Relaxed structures: Mn3Fe3PdNi

The Ni and Pd atoms of Mn3Fe3PdNi were arranged in different patterns on the sites that they share. All patterns used one cell of 16 atoms with 4 of these sites, and the atoms and the lattice relaxed.

Mn3Fe3PdNi (C2/m), spin-polarized, relaxed in PBEsol (Quantum ESPRESSO):
{"group": "C2/m", "cell": {"a": 5.835, "b": 8.062, "c": 4.992, "beta": 125.74}, "sites": [["Fe", "2d", 0, 0.5, 0.5], ["Fe", "4f", 0.25, 0.25, 0.5], ["Mn", "2c", 0, 0, 0.5], ["Mn", "4e", 0.25, 0.25, 0], ["Ni", "2a", 0, 0, 0], ["Pd", "2b", 0, 0.5, 0]]}
